Tetragonal Pb2FeO3F from first principles

The starting structure is that of Sr2FeO3F (P4/nmm), with Sr replaced by Pb.

VASP relaxed the atoms and the lattice in PBE+U, with PBE PAW potentials (O, F, Fe_pv, Pb_d), a 520 eV cutoff, Gaussian smearing of 0.05 eV, U = 5.3 eV on Fe d and 4×4×2 k-points along the computed cell's own vectors. r2SCAN was run once at that geometry, with no U, from the same starting spins. The spins are collinear and spin–orbit coupling is left out, so no moment has an orbital part. An atom's moment is the part within a sphere round it, so the atoms' moments needn't add up to the cell's. In a test, such moments on V to Ni lay typically 0.2 to 0.4 μB from measured ordered moments. In a test, a search of spin orders like the one below ended with antiparallel spins for three in four known antiferromagnets, and with parallel ones for seven in eight ferromagnets.

Computing times, on virtual CPUs of a shared Intel Xeon server
Method | k-points | Work | Runs | Total CPU time
PBE+U (VASP) | 4×4×2 | 1 cell of 28 atoms, relaxed | 8 | 7.3 h
r2SCAN (VASP) | 4×4×2 | 1 cell of 28 atoms, fixed geometry | 1 | 3 h
A total includes any relaxation, mostly from another method's geometry, and further runs for band edges, spin states, other properties or references, whose cells and meshes can differ.

A machine-learned potential finds that the relaxed structure, once disturbed, distorts and gains about 16 meV per atom or more. The PBE+U formation energy is against the pure elements, each relaxed by the same method but with no U on Fe. It includes the fitted corrections of Wang et al. (2021) that the Materials Project uses: −0.687 eV for each O, −0.462 eV for each F and −2.256 eV for each Fe. In a test on known compounds, such values lay typically 0.05 eV per atom from measured enthalpies, and over 0.18 in one case of ten. It doesn't show whether the crystal is stable against other compounds.

The crystal is tetragonal (P4/nmm). Its 28-atom cell in JSON:
{"lattice_angstrom": [[-3.9626, -3.9626, 0.0], [-3.9626, 3.9626, 0.0], [0.0, 0.0, -13.38]], "species": ["O", "O", "O", "O", "O", "O", "O", "O", "O", "O", "O", "O", "F", "F", "F", "F", "Fe", "Fe", "Fe", "Fe", "Pb", "Pb", "Pb", "Pb", "Pb", "Pb", "Pb", "Pb"], "fractional": [[0.0, 0.0, 0.7461], [0.0, 0.0, 0.2539], [0.5, 0.0, 0.7461], [0.5, 0.0, 0.2539], [0.75, 0.75, 0.9145], [0.75, 0.25, 0.0855], [0.5, 0.5, 0.7461], [0.5, 0.5, 0.2539], [0.0, 0.5, 0.7461], [0.0, 0.5, 0.2539], [0.25, 0.25, 0.9145], [0.25, 0.75, 0.0855], [0.75, 0.75, 0.5944], [0.75, 0.25, 0.4056], [0.25, 0.25, 0.5944], [0.25, 0.75, 0.4056], [0.75, 0.75, 0.765], [0.75, 0.25, 0.235], [0.25, 0.25, 0.765], [0.25, 0.75, 0.235], [0.75, 0.25, 0.9029], [0.75, 0.75, 0.0971], [0.75, 0.25, 0.629], [0.75, 0.75, 0.371], [0.25, 0.75, 0.9029], [0.25, 0.25, 0.0971], [0.25, 0.75, 0.629], [0.25, 0.25, 0.371]]}

Spin moments in μB, in the same order of atoms:
PBE+U: 0.00 0.00 0.00 0.00 0.10 0.10 0.00 0.00 0.00 0.00 −0.10 −0.10 0.02 0.02 −0.02 −0.02 4.22 4.22 −4.22 −4.22 0.01 0.01 0.00 0.00 −0.01 −0.01 0.00 0.00
r2SCAN: 0.00 0.00 0.00 0.00 0.14 0.14 0.00 0.00 0.00 0.00 −0.14 −0.14 0.03 0.03 −0.03 −0.03 3.99 3.99 −3.99 −3.99 0.01 0.01 0.00 0.00 −0.01 −0.01 0.00 0.00

Net spin moment of the 28-atom cell: PBE+U gives 0.00 μB, r2SCAN gives 0.00 μB
Formation energy: PBE+U gives −1.769 eV/atom
Volume: PBE+U gives 15.01 Å³ per atom

In PBE+U the state given has antiparallel spins that cancel, and a gap at the computed k-points. Its spins started with sizes of 5 μB on Fe. The cell was doubled to hold this order. The crystal was first relaxed from a start with parallel spins, and two other patterns of signs were then tried at that geometry. The lower lay 154 meV per atom of Fe below the first state, so it was relaxed in its turn and is the one given. The first had parallel spins, with a net moment of 20.01 μB for this cell. An order that wasn't tried may lie lower. The relaxation kept the symmetry of the atoms and their starting spins. Any distortions of under 0.02 Å were then averaged out.